Relaxed structures: Mg4Pt2InAl

In Mg4Pt2InAl, every Mg atom was replaced by Zn, Ag or Cd. Each began in the structure of Mg4Pt2InAl, and the atoms and the lattice relaxed within its symmetry.

Mg4Pt2InAl (P-6m2), relaxed in LDA (VASP):
{"group": "P-6m2", "cell": {"a": 4.47, "c": 8.355}, "sites": [["Al", "1f", "2/3", "1/3", 0.5], ["In", "1e", "2/3", "1/3", 0], ["Mg", "2g", 0, 0, 0.3313], ["Mg", "2h", "1/3", "2/3", 0.1741], ["Pt", "1a", 0, 0, 0], ["Pt", "1d", "1/3", "2/3", 0.5]]}

Mg4Pt2InAl (P-6m2), relaxed in SG4 (VASP):
{"group": "P-6m2", "cell": {"a": 4.504, "c": 8.432}, "sites": [["Al", "1f", "2/3", "1/3", 0.5], ["In", "1e", "2/3", "1/3", 0], ["Mg", "2g", 0, 0, 0.3313], ["Mg", "2h", "1/3", "2/3", 0.1742], ["Pt", "1a", 0, 0, 0], ["Pt", "1d", "1/3", "2/3", 0.5]]}

Mg4Pt2InAl (P-6m2), relaxed in HSE06 (our DFT code):
{"group": "P-6m2", "cell": {"a": 4.512, "c": 8.489}, "sites": [["Al", "1f", "2/3", "1/3", 0.5], ["In", "1e", "2/3", "1/3", 0], ["Mg", "2g", 0, 0, 0.3323], ["Mg", "2h", "1/3", "2/3", 0.1752], ["Pt", "1a", 0, 0, 0], ["Pt", "1d", "1/3", "2/3", 0.5]]}

Zn4Pt2InAl (P-6m2), unstable to distortion according to a learned potential, relaxed in PBEsol (our DFT code):
{"group": "P-6m2", "cell": {"a": 4.369, "c": 7.89}, "sites": [["Al", "1f", "2/3", "1/3", 0.5], ["In", "1e", "2/3", "1/3", 0], ["Pt", "1a", 0, 0, 0], ["Pt", "1d", "1/3", "2/3", 0.5], ["Zn", "2g", 0, 0, 0.3298], ["Zn", "2h", "1/3", "2/3", 0.1775]]}

Zn4Pt2InAl (P-6m2), unstable to distortion according to a learned potential, relaxed in LDA (VASP):
{"group": "P-6m2", "cell": {"a": 4.337, "c": 7.818}, "sites": [["Al", "1f", "2/3", "1/3", 0.5], ["In", "1e", "2/3", "1/3", 0], ["Pt", "1a", 0, 0, 0], ["Pt", "1d", "1/3", "2/3", 0.5], ["Zn", "2g", 0, 0, 0.3302], ["Zn", "2h", "1/3", "2/3", 0.1771]]}

Zn4Pt2InAl (P-6m2), unstable to distortion according to a learned potential, relaxed in SG4 (VASP):
{"group": "P-6m2", "cell": {"a": 4.369, "c": 7.885}, "sites": [["Al", "1f", "2/3", "1/3", 0.5], ["In", "1e", "2/3", "1/3", 0], ["Pt", "1a", 0, 0, 0], ["Pt", "1d", "1/3", "2/3", 0.5], ["Zn", "2g", 0, 0, 0.33], ["Zn", "2h", "1/3", "2/3", 0.177]]}

Zn4Pt2InAl (P-6m2), unstable to distortion according to a learned potential, relaxed in r2SCAN+SOC (our DFT code):
{"group": "P-6m2", "cell": {"a": 4.379, "c": 7.937}, "sites": [["Al", "1f", "2/3", "1/3", 0.5], ["In", "1e", "2/3", "1/3", 0], ["Pt", "1a", 0, 0, 0], ["Pt", "1d", "1/3", "2/3", 0.5], ["Zn", "2g", 0, 0, 0.3297], ["Zn", "2h", "1/3", "2/3", 0.1782]]}

Zn4Pt2InAl (P-6m2), unstable to distortion according to a learned potential, relaxed in HSE06 (our DFT code):
{"group": "P-6m2", "cell": {"a": 4.397, "c": 7.993}, "sites": [["Al", "1f", "2/3", "1/3", 0.5], ["In", "1e", "2/3", "1/3", 0], ["Pt", "1a", 0, 0, 0], ["Pt", "1d", "1/3", "2/3", 0.5], ["Zn", "2g", 0, 0, 0.3302], ["Zn", "2h", "1/3", "2/3", 0.1779]]}

Ag4Pt2InAl (P-6m2), unstable to distortion according to a learned potential, relaxed in PBEsol (our DFT code):
{"group": "P-6m2", "cell": {"a": 4.451, "c": 8.286}, "sites": [["Ag", "2g", 0, 0, 0.3347], ["Ag", "2h", "1/3", "2/3", 0.1709], ["Al", "1f", "2/3", "1/3", 0.5], ["In", "1e", "2/3", "1/3", 0], ["Pt", "1a", 0, 0, 0], ["Pt", "1d", "1/3", "2/3", 0.5]]}

Ag4Pt2InAl (P-6m2), unstable to distortion according to a learned potential, relaxed in LDA (VASP):
{"group": "P-6m2", "cell": {"a": 4.424, "c": 8.17}, "sites": [["Ag", "2g", 0, 0, 0.3347], ["Ag", "2h", "1/3", "2/3", 0.1703], ["Al", "1f", "2/3", "1/3", 0.5], ["In", "1e", "2/3", "1/3", 0], ["Pt", "1a", 0, 0, 0], ["Pt", "1d", "1/3", "2/3", 0.5]]}

Ag4Pt2InAl (P-6m2), unstable to distortion according to a learned potential, relaxed in SG4 (VASP):
{"group": "P-6m2", "cell": {"a": 4.454, "c": 8.259}, "sites": [["Ag", "2g", 0, 0, 0.3347], ["Ag", "2h", "1/3", "2/3", 0.1707], ["Al", "1f", "2/3", "1/3", 0.5], ["In", "1e", "2/3", "1/3", 0], ["Pt", "1a", 0, 0, 0], ["Pt", "1d", "1/3", "2/3", 0.5]]}

Ag4Pt2InAl (P-6m2), unstable to distortion according to a learned potential, relaxed in r2SCAN+SOC (our DFT code):
{"group": "P-6m2", "cell": {"a": 4.458, "c": 8.472}, "sites": [["Ag", "2g", 0, 0, 0.335], ["Ag", "2h", "1/3", "2/3", 0.1726], ["Al", "1f", "2/3", "1/3", 0.5], ["In", "1e", "2/3", "1/3", 0], ["Pt", "1a", 0, 0, 0], ["Pt", "1d", "1/3", "2/3", 0.5]]}

Ag4Pt2InAl (P-6m2), unstable to distortion according to a learned potential, relaxed in HSE06 (our DFT code):
{"group": "P-6m2", "cell": {"a": 4.482, "c": 8.456}, "sites": [["Ag", "2g", 0, 0, 0.3352], ["Ag", "2h", "1/3", "2/3", 0.1712], ["Al", "1f", "2/3", "1/3", 0.5], ["In", "1e", "2/3", "1/3", 0], ["Pt", "1a", 0, 0, 0], ["Pt", "1d", "1/3", "2/3", 0.5]]}

Cd4Pt2InAl (P-6m2), relaxed in PBEsol (our DFT code):
{"group": "P-6m2", "cell": {"a": 4.499, "c": 8.68}, "sites": [["Al", "1f", "2/3", "1/3", 0.5], ["Cd", "2g", 0, 0, 0.3293], ["Cd", "2h", "1/3", "2/3", 0.1783], ["In", "1e", "2/3", "1/3", 0], ["Pt", "1a", 0, 0, 0], ["Pt", "1d", "1/3", "2/3", 0.5]]}

Cd4Pt2InAl (P-6m2), relaxed in LDA (VASP):
{"group": "P-6m2", "cell": {"a": 4.464, "c": 8.616}, "sites": [["Al", "1f", "2/3", "1/3", 0.5], ["Cd", "2g", 0, 0, 0.3291], ["Cd", "2h", "1/3", "2/3", 0.1782], ["In", "1e", "2/3", "1/3", 0], ["Pt", "1a", 0, 0, 0], ["Pt", "1d", "1/3", "2/3", 0.5]]}

Cd4Pt2InAl (P-6m2), relaxed in SG4 (VASP):
{"group": "P-6m2", "cell": {"a": 4.501, "c": 8.685}, "sites": [["Al", "1f", "2/3", "1/3", 0.5], ["Cd", "2g", 0, 0, 0.3294], ["Cd", "2h", "1/3", "2/3", 0.1779], ["In", "1e", "2/3", "1/3", 0], ["Pt", "1a", 0, 0, 0], ["Pt", "1d", "1/3", "2/3", 0.5]]}

Cd4Pt2InAl (P-6m2), relaxed in r2SCAN+SOC (our DFT code):
{"group": "P-6m2", "cell": {"a": 4.517, "c": 8.775}, "sites": [["Al", "1f", "2/3", "1/3", 0.5], ["Cd", "2g", 0, 0, 0.3295], ["Cd", "2h", "1/3", "2/3", 0.1788], ["In", "1e", "2/3", "1/3", 0], ["Pt", "1a", 0, 0, 0], ["Pt", "1d", "1/3", "2/3", 0.5]]}

Cd4Pt2InAl (P-6m2), relaxed in HSE06 (our DFT code):
{"group": "P-6m2", "cell": {"a": 4.527, "c": 8.783}, "sites": [["Al", "1f", "2/3", "1/3", 0.5], ["Cd", "2g", 0, 0, 0.3297], ["Cd", "2h", "1/3", "2/3", 0.1783], ["In", "1e", "2/3", "1/3", 0], ["Pt", "1a", 0, 0, 0], ["Pt", "1d", "1/3", "2/3", 0.5]]}

Cd4Pt2InAl (P-6m2), held on the lattice of Mg4Pt2InAl, relaxed in r2SCAN (our DFT code):
{"group": "P-6m2", "cell": {"a": 4.514, "c": 8.475}, "sites": [["Al", "1f", "2/3", "1/3", 0.5], ["Cd", "2g", 0, 0, 0.3297], ["Cd", "2h", "1/3", "2/3", 0.1768], ["In", "1e", "2/3", "1/3", 0], ["Pt", "1a", 0, 0, 0], ["Pt", "1d", "1/3", "2/3", 0.5]]}

Cd4Pt2InAl (P-6m2), held on the lattice of Mg4Pt2InAl, relaxed in PBEsol (our DFT code):
{"group": "P-6m2", "cell": {"a": 4.505, "c": 8.44}, "sites": [["Al", "1f", "2/3", "1/3", 0.5], ["Cd", "2g", 0, 0, 0.3295], ["Cd", "2h", "1/3", "2/3", 0.1765], ["In", "1e", "2/3", "1/3", 0], ["Pt", "1a", 0, 0, 0], ["Pt", "1d", "1/3", "2/3", 0.5]]}

Cd4Pt2InAl (P-6m2), held on the lattice of Mg4Pt2InAl, relaxed in LDA (VASP):
{"group": "P-6m2", "cell": {"a": 4.47, "c": 8.356}, "sites": [["Al", "1f", "2/3", "1/3", 0.5], ["Cd", "2g", 0, 0, 0.3297], ["Cd", "2h", "1/3", "2/3", 0.1761], ["In", "1e", "2/3", "1/3", 0], ["Pt", "1a", 0, 0, 0], ["Pt", "1d", "1/3", "2/3", 0.5]]}

Cd4Pt2InAl (P-6m2), held on the lattice of Mg4Pt2InAl, relaxed in SG4 (VASP):
{"group": "P-6m2", "cell": {"a": 4.504, "c": 8.432}, "sites": [["Al", "1f", "2/3", "1/3", 0.5], ["Cd", "2g", 0, 0, 0.3296], ["Cd", "2h", "1/3", "2/3", 0.1761], ["In", "1e", "2/3", "1/3", 0], ["Pt", "1a", 0, 0, 0], ["Pt", "1d", "1/3", "2/3", 0.5]]}

Cd4Pt2InAl (P-6m2), held on the lattice of Mg4Pt2InAl, relaxed in r2SCAN+SOC (our DFT code):
{"group": "P-6m2", "cell": {"a": 4.508, "c": 8.471}, "sites": [["Al", "1f", "2/3", "1/3", 0.5], ["Cd", "2g", 0, 0, 0.3296], ["Cd", "2h", "1/3", "2/3", 0.1767], ["In", "1e", "2/3", "1/3", 0], ["Pt", "1a", 0, 0, 0], ["Pt", "1d", "1/3", "2/3", 0.5]]}

Cd4Pt2InAl (P-6m2), held on the lattice of Mg4Pt2InAl, relaxed in HSE06 (our DFT code):
{"group": "P-6m2", "cell": {"a": 4.512, "c": 8.489}, "sites": [["Al", "1f", "2/3", "1/3", 0.5], ["Cd", "2g", 0, 0, 0.3303], ["Cd", "2h", "1/3", "2/3", 0.176], ["In", "1e", "2/3", "1/3", 0], ["Pt", "1a", 0, 0, 0], ["Pt", "1d", "1/3", "2/3", 0.5]]}
